Relaxed structures: TiNbCo5Al

One point defect at a time was put into TiNbCo5Al: Al vacancy; Nb-on-Al antisite; Ti vacancy. The perfect cell has 32 atoms. Its lattice was held, and the atoms relaxed.

A neutral Al vacancy in TiNbCo5Al (P4/mmm), 32-atom cell, spin-polarized, relaxed in r2SCAN:
{"group": "I4/mmm", "cell": {"a": 7.632, "c": 13.128}, "sites": [["Al", "2a", 0, 0, 0], ["Al", "4c", 0, 0.5, 0], ["Co", "4d", 0, 0.5, 0.25], ["Co", "4e", 0, 0, 0.2452], ["Co", "16n", 0, 0.2456, 0.3763], ["Co", "16n", 0, 0.2521, 0.1159], ["Nb", "8f", 0.25, 0.25, 0.25], ["Ti", "8h", 0.2327, 0.2327, 0.5]]}

A neutral Al vacancy in TiNbCo5Al (P4/mmm), 32-atom cell, spin-polarized, relaxed in PBEsol:
{"group": "I4/mmm", "cell": {"a": 7.531, "c": 13.242}, "sites": [["Al", "2a", 0, 0, 0], ["Al", "4c", 0, 0.5, 0], ["Co", "4d", 0, 0.5, 0.25], ["Co", "4e", 0, 0, 0.247], ["Co", "16n", 0, 0.2459, 0.3758], ["Co", "16n", 0, 0.2513, 0.1178], ["Nb", "8f", 0.25, 0.25, 0.25], ["Ti", "8h", 0.2333, 0.2333, 0.5]]}

A neutral Nb-on-Al antisite in TiNbCo5Al (P4/mmm), 32-atom cell, spin-polarized, relaxed in r2SCAN:
{"group": "I4/mmm", "cell": {"a": 7.632, "c": 13.128}, "sites": [["Al", "2a", 0, 0, 0], ["Al", "4c", 0, 0.5, 0], ["Co", "4d", 0, 0.5, 0.25], ["Co", "4e", 0, 0, 0.2524], ["Co", "16n", 0, 0.2477, 0.1207], ["Co", "16n", 0, 0.2589, 0.3793], ["Nb", "2b", 0, 0, 0.5], ["Nb", "8f", 0.25, 0.25, 0.25], ["Ti", "8h", 0.2448, 0.2448, 0]]}

A neutral Nb-on-Al antisite in TiNbCo5Al (P4/mmm), 32-atom cell, spin-polarized, relaxed in PBEsol:
{"group": "I4/mmm", "cell": {"a": 7.531, "c": 13.242}, "sites": [["Al", "2a", 0, 0, 0], ["Al", "4c", 0, 0.5, 0], ["Co", "4d", 0, 0.5, 0.25], ["Co", "4e", 0, 0, 0.2515], ["Co", "16n", 0, 0.249, 0.1214], ["Co", "16n", 0, 0.2548, 0.3808], ["Nb", "2b", 0, 0, 0.5], ["Nb", "8f", 0.25, 0.25, 0.25], ["Ti", "8h", 0.2423, 0.2423, 0]]}

A neutral Ti vacancy in TiNbCo5Al (P4/mmm), 32-atom cell, spin-polarized, relaxed in r2SCAN:
{"group": "I4/mmm", "cell": {"a": 7.632, "c": 13.128}, "sites": [["Al", "8h", 0.2396, 0.2396, 0], ["Co", "8f", 0.25, 0.25, 0.25], ["Co", "16n", 0, 0.2489, 0.3831], ["Co", "16n", 0, 0.2498, 0.123], ["Nb", "4d", 0, 0.5, 0.25], ["Nb", "4e", 0, 0, 0.2511], ["Ti", "2b", 0, 0, 0.5], ["Ti", "4c", 0, 0.5, 0]]}

A neutral Ti vacancy in TiNbCo5Al (P4/mmm), 32-atom cell, spin-polarized, relaxed in PBEsol:
{"group": "I4/mmm", "cell": {"a": 7.531, "c": 13.242}, "sites": [["Al", "8h", 0.2374, 0.2374, 0], ["Co", "8f", 0.25, 0.25, 0.25], ["Co", "16n", 0, 0.2491, 0.3818], ["Co", "16n", 0, 0.2497, 0.1235], ["Nb", "4d", 0, 0.5, 0.25], ["Nb", "4e", 0, 0, 0.251], ["Ti", "2b", 0, 0, 0.5], ["Ti", "4c", 0, 0.5, 0]]}
